Relaxed structures: V2MoCr

A uniaxial stress strained V2MoCr along [110]. Positive strain is tensile. The atoms and the rest of the lattice relaxed, so that the only stress is the imposed one.

V2MoCr (Fm-3m), relaxed in BLYP (VASP):
{"group": "Fm-3m", "cell": {"a": 6.062}, "sites": [["Cr", "4b", 0, 0, 0.5], ["Mo", "4a", 0, 0, 0], ["V", "8c", 0.25, 0.25, 0.25]]}

V2MoCr (Fm-3m), relaxed in r2SCAN-L (VASP):
{"group": "Fm-3m", "cell": {"a": 5.978}, "sites": [["Cr", "4b", 0, 0, 0.5], ["Mo", "4a", 0, 0, 0], ["V", "8c", 0.25, 0.25, 0.25]]}

V2MoCr (Fm-3m), relaxed in LDA (CP2K):
{"group": "Fm-3m", "cell": {"a": 5.869}, "sites": [["Cr", "4b", 0, 0, 0.5], ["Mo", "4a", 0, 0, 0], ["V", "8c", 0.25, 0.25, 0.25]]}

V2MoCr (Fm-3m), -0.75% uniaxial strain along [110], relaxed in r2SCAN (our DFT code):
{"group": "Immm", "cell": {"a": 4.185, "b": 4.239, "c": 5.966}, "sites": [["Cr", "2c", 0, 0, 0.5], ["Mo", "2a", 0, 0, 0], ["V", "4j", 0, 0.5, 0.2495]]}

V2MoCr (Fm-3m), -0.75% uniaxial strain along [110], relaxed in PBEsol (our DFT code):
{"group": "Immm", "cell": {"a": 4.159, "b": 4.207, "c": 5.929}, "sites": [["Cr", "2c", 0, 0, 0.5], ["Mo", "2a", 0, 0, 0], ["V", "4j", 0, 0.5, 0.2496]]}

V2MoCr (Fm-3m), -0.75% uniaxial strain along [110], relaxed in BLYP (VASP):
{"group": "Immm", "cell": {"a": 4.255, "b": 4.309, "c": 6.068}, "sites": [["Cr", "2c", 0, 0, 0.5], ["Mo", "2a", 0, 0, 0], ["V", "4j", 0, 0.5, 0.2495]]}

V2MoCr (Fm-3m), -0.75% uniaxial strain along [110], relaxed in r2SCAN-L (VASP):
{"group": "Immm", "cell": {"a": 4.196, "b": 4.249, "c": 5.983}, "sites": [["Cr", "2c", 0, 0, 0.5], ["Mo", "2a", 0, 0, 0], ["V", "4j", 0, 0.5, 0.2495]]}

V2MoCr (Fm-3m), -0.75% uniaxial strain along [110], relaxed in HSE06 (our DFT code):
{"group": "Immm", "cell": {"a": 4.161, "b": 4.24, "c": 5.914}, "sites": [["Cr", "2c", 0, 0, 0.5], ["Mo", "2a", 0, 0, 0], ["V", "4j", 0, 0.5, 0.2489]]}

V2MoCr (Fm-3m), -0.75% uniaxial strain along [110], relaxed in HISS (our DFT code):
{"group": "Immm", "cell": {"a": 4.15, "b": 4.276, "c": 5.868}, "sites": [["Cr", "2c", 0, 0, 0.5], ["Mo", "2a", 0, 0, 0], ["V", "4j", 0, 0.5, 0.2473]]}

V2MoCr (Fm-3m), -0.75% uniaxial strain along [110], relaxed in LDA (CP2K):
{"group": "Immm", "cell": {"a": 4.119, "b": 4.171, "c": 5.875}, "sites": [["Cr", "2c", 0, 0, 0.5], ["Mo", "2a", 0, 0, 0], ["V", "4j", 0, 0.5, 0.2496]]}

V2MoCr (Fm-3m), +0.75% uniaxial strain along [110], relaxed in r2SCAN (our DFT code):
{"group": "Immm", "cell": {"a": 4.194, "b": 4.248, "c": 5.955}, "sites": [["Cr", "2c", 0, 0, 0.5], ["Mo", "2a", 0, 0, 0], ["V", "4j", 0, 0.5, 0.2495]]}

V2MoCr (Fm-3m), +0.75% uniaxial strain along [110], relaxed in PBEsol (our DFT code):
{"group": "Immm", "cell": {"a": 4.168, "b": 4.222, "c": 5.916}, "sites": [["Cr", "2c", 0, 0, 0.5], ["Mo", "2a", 0, 0, 0], ["V", "4j", 0, 0.5, 0.2496]]}

V2MoCr (Fm-3m), +0.75% uniaxial strain along [110], relaxed in BLYP (VASP):
{"group": "Immm", "cell": {"a": 4.265, "b": 4.319, "c": 6.057}, "sites": [["Cr", "2c", 0, 0, 0.5], ["Mo", "2a", 0, 0, 0], ["V", "4j", 0, 0.5, 0.2495]]}

V2MoCr (Fm-3m), +0.75% uniaxial strain along [110], relaxed in r2SCAN-L (VASP):
{"group": "Immm", "cell": {"a": 4.207, "b": 4.259, "c": 5.971}, "sites": [["Cr", "2c", 0, 0, 0.5], ["Mo", "2a", 0, 0, 0], ["V", "4j", 0, 0.5, 0.2495]]}

V2MoCr (Fm-3m), +0.75% uniaxial strain along [110], relaxed in HSE06 (our DFT code):
{"group": "Immm", "cell": {"a": 4.156, "b": 4.224, "c": 5.926}, "sites": [["Cr", "2c", 0, 0, 0.5], ["Mo", "2a", 0, 0, 0], ["V", "4j", 0, 0.5, 0.249]]}

V2MoCr (Fm-3m), +0.75% uniaxial strain along [110], relaxed in HISS (our DFT code):
{"group": "Immm", "cell": {"a": 4.114, "b": 4.213, "c": 5.92}, "sites": [["Cr", "2c", 0, 0, 0.5], ["Mo", "2a", 0, 0, 0], ["V", "4j", 0, 0.5, 0.2478]]}

V2MoCr (Fm-3m), +0.75% uniaxial strain along [110], relaxed in LDA (CP2K):
{"group": "Immm", "cell": {"a": 4.13, "b": 4.182, "c": 5.864}, "sites": [["Cr", "2c", 0, 0, 0.5], ["Mo", "2a", 0, 0, 0], ["V", "4j", 0, 0.5, 0.2496]]}

V2MoCr (Fm-3m), +1.5% uniaxial strain along [110], relaxed in r2SCAN (our DFT code):
{"group": "Immm", "cell": {"a": 4.173, "b": 4.28, "c": 5.948}, "sites": [["Cr", "2c", 0, 0, 0.5], ["Mo", "2a", 0, 0, 0], ["V", "4j", 0, 0.5, 0.2491]]}

V2MoCr (Fm-3m), +1.5% uniaxial strain along [110], relaxed in PBEsol (our DFT code):
{"group": "Immm", "cell": {"a": 4.15, "b": 4.253, "c": 5.909}, "sites": [["Cr", "2c", 0, 0, 0.5], ["Mo", "2a", 0, 0, 0], ["V", "4j", 0, 0.5, 0.2492]]}

V2MoCr (Fm-3m), +1.5% uniaxial strain along [110], relaxed in BLYP (VASP):
{"group": "Immm", "cell": {"a": 4.243, "b": 4.351, "c": 6.052}, "sites": [["Cr", "2c", 0, 0, 0.5], ["Mo", "2a", 0, 0, 0], ["V", "4j", 0, 0.5, 0.249]]}

V2MoCr (Fm-3m), +1.5% uniaxial strain along [110], relaxed in r2SCAN-L (VASP):
{"group": "Immm", "cell": {"a": 4.187, "b": 4.291, "c": 5.965}, "sites": [["Cr", "2c", 0, 0, 0.5], ["Mo", "2a", 0, 0, 0], ["V", "4j", 0, 0.5, 0.2491]]}

V2MoCr (Fm-3m), +1.5% uniaxial strain along [110], relaxed in HSE06 (our DFT code):
{"group": "Immm", "cell": {"a": 4.128, "b": 4.255, "c": 5.923}, "sites": [["Cr", "2c", 0, 0, 0.5], ["Mo", "2a", 0, 0, 0], ["V", "4j", 0, 0.5, 0.2482]]}

V2MoCr (Fm-3m), +1.5% uniaxial strain along [110], relaxed in HISS (our DFT code):
{"group": "Immm", "cell": {"a": 4.078, "b": 4.244, "c": 5.925}, "sites": [["Cr", "2c", 0, 0, 0.5], ["Mo", "2a", 0, 0, 0], ["V", "4j", 0, 0.5, 0.2466]]}

V2MoCr (Fm-3m), +1.5% uniaxial strain along [110], relaxed in LDA (CP2K):
{"group": "Immm", "cell": {"a": 4.11, "b": 4.213, "c": 5.859}, "sites": [["Cr", "2c", 0, 0, 0.5], ["Mo", "2a", 0, 0, 0], ["V", "4j", 0, 0.5, 0.2491]]}

V2MoCr (Fm-3m), +1.5% uniaxial strain along [110], other dimensions held, relaxed in r2SCAN (our DFT code):
{"group": "Immm", "cell": {"a": 4.215, "b": 4.28, "c": 5.962}, "sites": [["Cr", "2c", 0, 0, 0.5], ["Mo", "2a", 0, 0, 0], ["V", "4j", 0, 0.5, 0.2495]]}

V2MoCr (Fm-3m), +1.5% uniaxial strain along [110], other dimensions held, relaxed in PBEsol (our DFT code):
{"group": "Immm", "cell": {"a": 4.187, "b": 4.253, "c": 5.923}, "sites": [["Cr", "2c", 0, 0, 0.5], ["Mo", "2a", 0, 0, 0], ["V", "4j", 0, 0.5, 0.2495]]}

V2MoCr (Fm-3m), +1.5% uniaxial strain along [110], other dimensions held, relaxed in BLYP (VASP):
{"group": "Immm", "cell": {"a": 4.286, "b": 4.351, "c": 6.062}, "sites": [["Cr", "2c", 0, 0, 0.5], ["Mo", "2a", 0, 0, 0], ["V", "4j", 0, 0.5, 0.2494]]}

V2MoCr (Fm-3m), +1.5% uniaxial strain along [110], other dimensions held, relaxed in r2SCAN-L (VASP):
{"group": "Immm", "cell": {"a": 4.227, "b": 4.291, "c": 5.978}, "sites": [["Cr", "2c", 0, 0, 0.5], ["Mo", "2a", 0, 0, 0], ["V", "4j", 0, 0.5, 0.2494]]}

V2MoCr (Fm-3m), +1.5% uniaxial strain along [110], other dimensions held, relaxed in HSE06 (our DFT code):
{"group": "Immm", "cell": {"a": 4.19, "b": 4.255, "c": 5.927}, "sites": [["Cr", "2c", 0, 0, 0.5], ["Mo", "2a", 0, 0, 0], ["V", "4j", 0, 0.5, 0.249]]}

V2MoCr (Fm-3m), +1.5% uniaxial strain along [110], other dimensions held, relaxed in HISS (our DFT code):
{"group": "Immm", "cell": {"a": 4.175, "b": 4.244, "c": 5.909}, "sites": [["Cr", "2c", 0, 0, 0.5], ["Mo", "2a", 0, 0, 0], ["V", "4j", 0, 0.5, 0.2482]]}

V2MoCr (Fm-3m), +1.5% uniaxial strain along [110], other dimensions held, relaxed in LDA (CP2K):
{"group": "Immm", "cell": {"a": 4.15, "b": 4.213, "c": 5.869}, "sites": [["Cr", "2c", 0, 0, 0.5], ["Mo", "2a", 0, 0, 0], ["V", "4j", 0, 0.5, 0.2495]]}
